Computed properties of TaMo3S6Se2 (Pm)

The starting structure is that of MoS2 (P6_3/mmc), with 1/4 of the S replaced by Se and 1/4 of the Mo replaced by Ta in one ordered arrangement.

Method
Structure relaxed by PBE+D3(BJ) in a DFT program.

Computing times, on virtual CPUs of a shared Intel Xeon (Granite Rapids) server
Method | k-points | One run
PBE+D3(BJ) | 5×9×3 | 3.2 min on 1 CPU
r2SCAN | 5×9×3 | 4 min on 2 CPUs
One run is the wall time to compute the 12-atom cell from scratch, at fixed geometry with those k-points, plus any analysis of its bands, orbitals and charges, which differs between methods.

The density of states is a broadened average over interpolated bands, and can be 20% or more from the value at the Fermi level itself. The orbitals' densities at the program's own Fermi level add up to more than the PBE+D3(BJ) density of states. Two such values in three are over 10% too low, and some by half. The formation energy's elemental references include the S8 molecule.

Structure
The crystal is monoclinic (Pm). Its primitive cell in extended XYZ format, in Å:
12
Lattice="5.5802 0 -0.0002 0 3.2223 0 -0.0185 0 12.1522" pbc="T T T"
S 0.945 1.611 4.61
S 4.651 1.611 10.696
S 0.937 1.611 1.521
S 1.813 0 7.589
S 3.723 0 4.576
S 1.803 0 10.717
Se 4.644 1.611 7.414
Se 3.731 0 1.359
Mo 4.676 1.611 3.065
Mo 0.922 1.611 9.147
Mo 1.852 0 3.06
Ta 3.674 0 9.157

Properties
Formation energy (eV/atom): PBE+D3(BJ) gives −0.960
Volume per atom (Å³): PBE+D3(BJ) gives 18.21
Density of states within 0.4 eV of E_F (states/eV per atom): PBE+D3(BJ) gives 0.25

It has no band gap in PBE+D3(BJ), and the states at the Fermi level are mainly Mo d, Ta d and S p.